Sc2N (P63mc)

The starting structure is a calculated one from the Alexandria database (agm005540622).

Our DFT code relaxed the cell in r2SCAN, with our DFT code's soft PAW datasets, plane waves to 500 eV, Gaussian smearing of 0.1 eV. That geometry also served for the hybrid HSE06 (our DFT code). A copy was also relaxed with PBEsol (our DFT code) and the machine-learned potential PET-OMAD-S.

Computing times, on virtual CPUs of a shared AMD EPYC server
Method | k-points | One run
r2SCAN (our DFT code) | 14×14×4 | 46 s on 1 CPU
r2SCAN (VASP) | 14×14×4 | not given
PBEsol (our DFT code) | 14×14×4 | 24 s on 1 CPU
r2SCAN+D3(BJ) (our DFT code) | 14×14×4 | 32 s on 1 CPU
HSE06 (our DFT code) | 13×13×4 | 55 s on 6 CPUs
HISS (our DFT code) | 13×13×4 | 57 s on 6 CPUs
PET-OMAD-S | n/a | under 1 s on 1 CPU
One run is the wall time to compute the 6-atom cell from scratch, at fixed geometry with those k-points, plus any analysis of its bands, orbitals and charges, which differs between methods.

HSE06 tends to make a metal's bands too wide and its moments too large, so a GGA is often nearer to measurement. The density of states is a broadened average over interpolated bands, and can be 20% or more from the value at the Fermi level itself.

Hexagonal, P63mc (No. 186), with a = 3.226 Å, c = 10.697 Å
N 2b (2/3, 1/3, 0.1106)
Sc 2a (0, 0, 0.0004), 2b (1/3, 2/3, 0.2282)

At 0 K, PBEsol finds no imaginary vibration at the zone centre, though PET-OMAD-S finds it unstable, with imaginary vibration at the zone centre (down to 41i cm⁻¹).

Property | Method and value
Formation energy (eV/atom) | r2SCAN gives −1.428, PBEsol gives −1.378, PET-OMAD-S gives −1.424
Volume per atom (Å³) | r2SCAN gives 16.07, PBEsol gives 15.65, PET-OMAD-S gives 15.57
Bulk modulus (GPa) | PBEsol gives 105
Density of states at E_F (states/eV per atom) | r2SCAN gives 0.70, HSE06 gives 0.55, PBEsol gives 0.82
Shear modulus (GPa) | PBEsol gives 55
Debye temperature from elasticity (K) | PBEsol gives 514
Highest phonon at Γ (cm⁻¹) | PBEsol gives 473, PET-OMAD-S gives 499

It has no band gap in r2SCAN, and the states at the Fermi level are mainly Sc d. It has none in HSE06 or HISS either.